Crystal record: Na10GdSn12 (I-43m)

The starting structure is that of Na10CaSn12 (I-43m), with Ca replaced by Gd.

Method
VASP relaxed the atoms and the lattice in PBE+U, with PBE PAW potentials (Na_pv, Sn_d, Gd), a 520 eV cutoff, Gaussian smearing of 0.1 eV, U = 6 eV on Gd f and 4×4×4 k-points along the computed cell's own vectors. The spins are collinear and spin–orbit coupling is left out, so no moment has an orbital part. An atom's moment is the part within a sphere round it, so the atoms' moments needn't add up to the cell's.

Computing times, on virtual CPUs of a shared Intel Xeon server
Method | k-points | Work | Runs | Total CPU time
PBE+U (VASP) | 4×4×4 | 1 cell of 23 atoms, relaxed | 3 | 7 h
A total includes any relaxation, mostly from another method's geometry, and further runs for band edges, spin states, other properties or references, whose cells and meshes can differ.

The PBE+U formation energy is against the pure elements, each relaxed by the same method, and has no fitted corrections. In a test on known compounds, such values lay typically 0.05 eV per atom from measured enthalpies, and over 0.18 in one case of ten. It doesn't show whether the crystal is stable against other compounds.

Structure
The crystal is cubic (I-43m). Its 23-atom cell in fractional coordinates:
a, b, c = 9.779, 9.779, 9.779 Å; α, β, γ = 109.47°, 109.47°, 109.47°
Na 0.75 0.5 0.25
Na 0.3863 0 0
Na 0 0 0.3863
Na 0 0.3863 0
Na 0.6137 0.6137 0.6137
Na 0.25 0.5 0.75
Na 0.5 0.25 0.75
Na 0.5 0.75 0.25
Na 0.75 0.25 0.5
Na 0.25 0.75 0.5
Sn 0.8183 0.1882 0.1882
Sn 0.3698 0.3698 0.1817
Sn 0.3698 0.1817 0.3698
Sn 0.8118 0 0.6302
Sn 0.8118 0.6302 0
Sn 0.6302 0.8118 0
Sn 0.1882 0.1882 0.8183
Sn 0.1882 0.8183 0.1882
Sn 0.6302 0 0.8118
Sn 0 0.8118 0.6302
Sn 0 0.6302 0.8118
Sn 0.1817 0.3698 0.3698
Gd 0 0 0

Spin moments in μB, in the same order of atoms:
PBE+U: 0.00 0.00 0.00 0.00 0.00 0.00 0.00 0.00 0.00 0.00 −0.01 −0.01 −0.01 −0.01 −0.01 −0.01 −0.01 −0.01 −0.01 −0.01 −0.01 −0.01 6.95

Results
Property | Method and value
Net spin moment of the 23-atom cell | PBE+U gives 7.17 μB
Formation energy | PBE+U gives −0.268 eV/atom
Volume | PBE+U gives 31.30 Å³ per atom

In PBE+U the state given has parallel spins, and no gap or one of under 0.1 eV. Its spins started with sizes of 7 μB on Gd. The crystal was relaxed from a start with parallel spins. No other order was tried, so the true one is left open. The relaxation kept the symmetry of the atoms and their starting spins. Any distortions of under 0.02 Å were then averaged out.